Relaxed structures: SrBr2

In SrBr2, every Sr atom was replaced by Ca or Pb. Each began in the structure of SrBr2, and the atoms and the lattice relaxed within its symmetry.

SrBr2 (R-3m), relaxed in r2SCAN+rVV10 (VASP):
{"group": "R-3m", "cell": {"a": 4.589, "c": 35.82}, "sites": [["Br", "6c", 0, 0, 0.206], ["Br", "6c", 0, 0, 0.3751], ["Sr", "6c", 0, 0, 0.0848]]}

CaBr2 (R-3m), relaxed in r2SCAN+rVV10 (VASP):
{"group": "R-3m", "cell": {"a": 4.235, "c": 37.435}, "sites": [["Br", "6c", 0, 0, 0.2083], ["Br", "6c", 0, 0, 0.3751], ["Ca", "6c", 0, 0, 0.0834]]}

CaBr2 (R-3m), relaxed in rev-vdW-DF2 (VASP):
{"group": "R-3m", "cell": {"a": 4.228, "c": 37.506}, "sites": [["Br", "6c", 0, 0, 0.2082], ["Br", "6c", 0, 0, 0.3749], ["Ca", "6c", 0, 0, 0.0834]]}

PbBr2 (R-3m), relaxed in r2SCAN+rVV10 (VASP):
{"group": "R-3m", "cell": {"a": 4.419, "c": 37.532}, "sites": [["Br", "6c", 0, 0, 0.2056], ["Br", "6c", 0, 0, 0.3724], ["Pb", "6c", 0, 0, 0.0835]]}

PbBr2 (R-3m), relaxed in rev-vdW-DF2 (VASP):
{"group": "R-3m", "cell": {"a": 4.421, "c": 37.688}, "sites": [["Br", "6c", 0, 0, 0.2055], ["Br", "6c", 0, 0, 0.3717], ["Pb", "6c", 0, 0, 0.0831]]}

CaBr2 (R-3m), held on the lattice of SrBr2, relaxed in r2SCAN+rVV10 (VASP):
{"group": "R-3m", "cell": {"a": 4.589, "c": 35.839}, "sites": [["Br", "6c", 0, 0, 0.2093], ["Br", "6c", 0, 0, 0.3797], ["Ca", "6c", 0, 0, 0.0855]]}

CaBr2 (R-3m), held on the lattice of SrBr2, relaxed in rev-vdW-DF2 (VASP):
{"group": "R-3m", "cell": {"a": 4.576, "c": 36.079}, "sites": [["Br", "6c", 0, 0, 0.2096], ["Br", "6c", 0, 0, 0.3792], ["Ca", "6c", 0, 0, 0.085]]}
